Relaxed structures: InGaS2Te

Films of InGaS2Te with (010) faces were cut to different thicknesses. Each has the bulk's composition, and bare surfaces. Indices refer to the conventional cell of the ordered crystal (Imm2). The in-plane lattice was held at the bulk's, and all atoms relaxed.

The (010) surface of InGaS2Te (Imm2), 7.5 Å film, relaxed in r2SCAN (VASP):
20
Lattice="10.6315 0 0 0 7.1857 0 0 0 20.2443" pbc="T T F"
In 2.642 0 6.004
S 4.654 3.593 7.471
S 1.462 1.833 7.758
S 1.462 5.353 7.758
Te 7.07 3.593 8.559
Ga 3.44 2.102 8.829
Ga 3.44 5.083 8.829
In 0.573 0 9.204
S 8.687 0 9.599
Te 4.49 0 9.938
Te 9.805 3.593 10.307
S 3.372 3.593 10.646
In 5.889 3.593 11.041
Ga 8.755 1.491 11.415
Ga 8.755 5.695 11.415
Te 1.755 0 11.685
S 6.777 1.76 12.486
S 6.777 5.426 12.486
S 9.97 0 12.773
In 7.958 3.593 14.241

The (010) surface of InGaS2Te (Imm2), 7.5 Å film, relaxed in PBEsol (VASP):
20
Lattice="10.4958 0 0 0 7.1242 0 0 0 20.2443" pbc="T T F"
In 2.876 0 6.244
S 4.588 3.562 7.51
S 1.4 1.842 7.754
S 1.4 5.282 7.754
Te 7.004 3.562 8.626
Ga 3.359 2.094 8.863
Ga 3.359 5.03 8.863
In 0.515 0 9.173
S 8.503 0 9.556
Te 4.433 0 9.975
Te 9.681 3.562 10.269
S 3.255 3.562 10.688
In 5.763 3.562 11.072
Ga 8.607 1.468 11.382
Ga 8.607 5.656 11.382
Te 1.756 0 11.618
S 6.648 1.72 12.49
S 6.648 5.404 12.49
S 9.836 0 12.734
In 8.123 3.562 14

The (010) surface of InGaS2Te (Imm2), 11.2 Å film, relaxed in r2SCAN (VASP) (doubtful: the cell's symmetry or starting geometry may have kept it from a lower structure):
30
Lattice="10.6315 0 0 0 7.1857 0 0 0 23.9911" pbc="T T F"
In 1.937 0 6.349
S 3.992 3.593 6.488
Te 4.866 0 7.652
Ga 3.495 2.165 8.146
Ga 3.495 5.021 8.146
S 1.22 1.82 8.152
S 1.22 5.366 8.152
Te 8.818 3.593 9.023
In 0.864 0 9.853
S 3.881 3.593 9.957
S 8.981 0 10.234
In 6.356 3.593 10.228
Te 2.565 0 11.996
Ga 8.513 1.437 11.996
S 6.29 1.736 11.996
Te 9.921 3.593 11.996
S 6.29 5.45 11.996
Ga 8.513 5.748 11.996
S 8.981 0 13.757
In 6.356 3.593 13.763
S 3.881 3.593 14.034
In 0.864 0 14.138
Te 8.818 3.593 14.968
S 1.22 1.82 15.839
Ga 3.495 2.165 15.845
Ga 3.495 5.021 15.845
S 1.22 5.366 15.839
Te 4.866 0 16.339
S 3.992 3.593 17.503
In 1.937 0 17.642

The (010) surface of InGaS2Te (Imm2), 11.2 Å film, relaxed in PBEsol (VASP) (doubtful: the cell's symmetry or starting geometry may have kept it from a lower structure):
30
Lattice="10.4958 0 0 0 7.1242 0 0 0 23.9911" pbc="T T F"
In 1.918 0 6.376
S 3.933 3.562 6.499
Te 4.819 0 7.684
S 1.157 1.825 8.176
Ga 3.436 2.146 8.166
Ga 3.436 4.978 8.166
S 1.157 5.3 8.176
Te 8.808 3.562 9.077
In 0.853 0 9.87
S 3.827 3.562 9.98
S 8.843 0 10.22
In 6.303 3.562 10.234
Te 2.567 0 11.996
Ga 8.402 1.429 11.996
S 6.18 1.711 11.996
Te 9.838 3.562 11.996
S 6.18 5.413 11.996
Ga 8.402 5.696 11.996
S 8.843 0 13.771
In 6.303 3.562 13.758
S 3.827 3.562 14.011
In 0.853 0 14.121
Te 8.808 3.562 14.914
S 1.157 1.825 15.815
Ga 3.436 2.146 15.825
Ga 3.436 4.978 15.825
S 1.157 5.3 15.815
Te 4.819 0 16.307
S 3.933 3.562 17.492
In 1.918 0 17.615

The (010) surface of InGaS2Te (Imm2), 15.0 Å film, relaxed in r2SCAN (VASP):
40
Lattice="10.6315 0 0 0 7.1857 0 0 0 27.7379" pbc="T T F"
In 2.212 0 6.046
S 4.444 3.593 7.001
Te 6.786 3.593 7.687
S 1.338 1.822 8.029
S 1.338 5.363 8.029
Te 5.086 0 8.415
Ga 3.499 2.034 8.572
Ga 3.499 5.151 8.572
In 0.941 0 9.694
S 9.109 0 10.17
S 3.633 3.593 10.311
In 6.123 3.593 10.375
Te 2.756 0 11.795
Te 10.445 3.593 11.803
Ga 8.869 1.562 11.914
Ga 8.869 5.623 11.914
S 6.595 1.779 12.046
S 6.595 5.406 12.046
S 9.216 0 13.628
In 6.384 3.593 13.837
In 1.068 0 13.901
S 3.901 3.593 14.11
S 1.279 1.814 15.691
S 1.279 5.372 15.691
Ga 3.553 2.03 15.824
Ga 3.553 5.155 15.824
Te 5.129 0 15.935
Te 8.072 3.593 15.943
In 0.807 0 17.363
S 8.948 0 17.427
S 3.793 3.593 17.568
In 6.256 3.593 18.044
Ga 8.814 1.558 19.166
Ga 8.814 5.627 19.166
Te 10.401 3.593 19.323
S 6.654 1.77 19.709
S 6.654 5.415 19.709
Te 1.47 0 20.051
S 9.76 0 20.737
In 7.528 3.593 21.692

The (010) surface of InGaS2Te (Imm2), 15.0 Å film, relaxed in PBEsol (VASP):
40
Lattice="10.4958 0 0 0 7.1242 0 0 0 27.7379" pbc="T T F"
In 2.377 0 6.149
S 4.382 3.562 7.092
Te 6.702 3.562 7.817
S 1.292 1.824 8.025
S 1.292 5.3 8.025
Te 5.047 0 8.538
Ga 3.428 2.016 8.66
Ga 3.428 5.108 8.66
In 0.887 0 9.67
S 8.937 0 10.171
S 3.514 3.562 10.404
In 5.996 3.562 10.48
Te 2.773 0 11.709
Te 10.351 3.562 11.78
Ga 8.757 1.554 11.923
Ga 8.757 5.57 11.923
S 6.489 1.742 12.123
S 6.489 5.382 12.123
S 9.114 0 13.634
In 1.101 0 13.832
In 6.349 3.562 13.906
S 3.866 3.562 14.104
S 1.241 1.82 15.615
S 1.241 5.304 15.615
Ga 3.509 2.008 15.815
Ga 3.509 5.116 15.815
Te 5.104 0 15.958
Te 8.021 3.562 16.029
In 0.748 0 17.258
S 8.762 0 17.334
S 3.689 3.562 17.567
In 6.135 3.562 18.067
Ga 8.675 1.546 19.078
Ga 8.675 5.578 19.078
Te 10.295 3.562 19.199
S 6.54 1.738 19.713
S 6.54 5.387 19.713
Te 1.454 0 19.921
S 9.63 0 20.646
In 7.625 3.562 21.589
